Orthorhombic ZnBi2O6 from first principles

This crystal was modelled from NiBi2O6 (Pnnm) by replacing Ni by Zn.

Method
VASP relaxed the cell in r2SCAN, with PBE PAW potentials (O, Zn, Bi_d), a 520 eV cutoff, Gaussian smearing of 0.1 eV. That geometry also served for the hybrid HSE06 (VASP). A copy was also relaxed with PBEsol (VASP).

Computing times, on virtual CPUs of a shared Intel Xeon server
Method | k-points | One run
r2SCAN (VASP) | 6×6×4 | 5 min on 16 CPUs
PBEsol (VASP) | 6×6×4 | 2.5 min on 8 CPUs
SCAN (VASP) | 6×6×4 | 6.7 min on 16 CPUs
HSE06 (VASP) | 3×3×2 | 11 min on 16 CPUs
HSE06+BSE (VASP) | 5×5×4 | 47 min on 16 CPUs
One run is the wall time to compute the 18-atom cell from scratch, at fixed geometry with those k-points, plus any analysis of its bands, orbitals and charges, which differs between methods. The time of a method with +BSE in its name includes its semilocal bands and screening, but not the run whose gap it borrows.

Spin-orbit coupling is left out of the properties listed below, though the crystal holds Bi. Optical values are for the mean permittivity over polarisations, from direct transitions, broadened by 0.1 eV or more, and lack excitons, local fields and phonons. They have a k-mesh of their own (8×8×6), which can leave them a few per cent off. For HSE06 they come from the transitions of r2SCAN, all moved by the difference between the direct gaps, which can jump by a few tenths of an eV where that gap changes its k-point or its bands. The onset of absorption is not the band gap. In tests on known crystals, it was typically 23% too low in PBEsol and 8% too low in r2SCAN, but 9% too high with the hybrid HSE06.

Properties
Method | Band gap (eV) | Formation energy (eV/atom) | Volume per atom (Å³) | Onset of strong absorption (10 per μm), in eV
r2SCAN | 0.36 | −1.035 | 13.45 | 1.61
HSE06 | 0.98 | n/a | n/a | 1.90
PBEsol | 0.26 | −0.985 | 13.53 | 1.26

In r2SCAN the gap is indirect; the valence edge is mainly O p and Zn d; the conduction edge is mainly O p. In GPAW, PBEsol gives an onset of strong absorption (10 per μm) of 1.38 eV (while in VASP it gives 1.26 eV). The machine-learned potential PET-OMat-S has no result, as it relaxes the parent to another structure.

Experiment
A sample of this composition has been made, with a cell that fits P42/mnm (quoted by Rahman et al., 2016).

Structure
data_ZnBi2O6
_symmetry_space_group_name_H-M 'Pnnm'
_symmetry_Int_Tables_number 58
_cell_length_a 4.885
_cell_length_b 5.457
_cell_length_c 9.085
_cell_angle_alpha 90
_cell_angle_beta 90
_cell_angle_gamma 90
loop_
_atom_site_label
_atom_site_fract_x
_atom_site_fract_y
_atom_site_fract_z
O1 0.1974 0.174 0
O2 0.2643 0.1678 0.334
Zn1 0 0.5 0
Bi1 0 0 0.1853